Relaxed structures: CSe2

In CSe2 at 4 GPa, every Se atom was replaced by S or Te. Each began in the structure of CSe2, and the atoms and the lattice relaxed at 4 GPa within its symmetry.

CSe2 (Cmce), at 4 GPa, relaxed in r2SCAN+D3(BJ) (our DFT code):
{"group": "Cmce", "cell": {"a": 5.86, "b": 5.335, "c": 8.581}, "sites": [["C", "4a", 0, 0, 0], ["Se", "8f", 0, 0.2341, 0.8673]]}

CSe2 (Cmce), at 4 GPa, relaxed in rVV10 (our DFT code):
{"group": "Cmce", "cell": {"a": 5.862, "b": 5.342, "c": 8.6}, "sites": [["C", "4a", 0, 0, 0], ["Se", "8f", 0, 0.237, 0.8656]]}

CSe2 (Cmce), at 4 GPa, relaxed in LDA (GPAW):
{"group": "Cmce", "cell": {"a": 5.554, "b": 5.169, "c": 8.368}, "sites": [["C", "4a", 0, 0, 0], ["Se", "8f", 0, 0.2417, 0.8625]]}

CSe2 (Cmce), at 4 GPa, relaxed in r2SCAN+rVV10 (VASP):
{"group": "Cmce", "cell": {"a": 5.867, "b": 5.348, "c": 8.531}, "sites": [["C", "4a", 0, 0, 0], ["Se", "8f", 0, 0.2357, 0.8672]]}

CSe2 (Cmce), at 4 GPa, relaxed in HSE06+D3(BJ) (our DFT code):
{"group": "Cmce", "cell": {"a": 5.755, "b": 5.255, "c": 8.524}, "sites": [["C", "4a", 0, 0, 0], ["Se", "8f", 0, 0.2364, 0.8665]]}

CS2 (Cmce), at 4 GPa, relaxed in rVV10 (our DFT code):
{"group": "Cmce", "cell": {"a": 5.588, "b": 5.014, "c": 8.5}, "sites": [["C", "4a", 0, 0, 0], ["S", "8f", 0, 0.2198, 0.8698]]}

CS2 (Cmce), at 4 GPa, relaxed in r2SCAN+rVV10 (VASP):
{"group": "Cmce", "cell": {"a": 5.637, "b": 5.086, "c": 8.245}, "sites": [["C", "4a", 0, 0, 0], ["S", "8f", 0, 0.2215, 0.8717]]}

CS2 (Cmce), at 4 GPa, relaxed in HSE06+D3(BJ) (our DFT code):
{"group": "Cmce", "cell": {"a": 5.548, "b": 4.966, "c": 8.535}, "sites": [["C", "4a", 0, 0, 0], ["S", "8f", 0, 0.2179, 0.871]]}

CS2 (Cmce), at 4 GPa, relaxed in LDA (CP2K):
{"group": "Cmce", "cell": {"a": 5.32, "b": 4.883, "c": 8.356}, "sites": [["C", "4a", 0, 0, 0], ["S", "8f", 0, 0.2213, 0.8668]]}

CTe2 (Cmce), at 4 GPa, relaxed in LDA (GPAW):
{"group": "Cmce", "cell": {"a": 5.508, "b": 5.539, "c": 8.432}, "sites": [["C", "4a", 0, 0, 0], ["Te", "8f", 0, 0.2254, 0.3571]]}

CTe2 (Cmce), at 4 GPa, relaxed in r2SCAN+rVV10 (VASP):
{"group": "Cmce", "cell": {"a": 5.988, "b": 5.811, "c": 8.751}, "sites": [["C", "4a", 0, 0, 0], ["Te", "8f", 0, 0.2457, 0.3597]]}

CTe2 (Cmce), at 4 GPa, relaxed in HSE06+D3(BJ) (our DFT code):
{"group": "Cmce", "cell": {"a": 5.575, "b": 5.56, "c": 8.532}, "sites": [["C", "4a", 0, 0, 0], ["Te", "8f", 0, 0.2305, 0.3584]]}
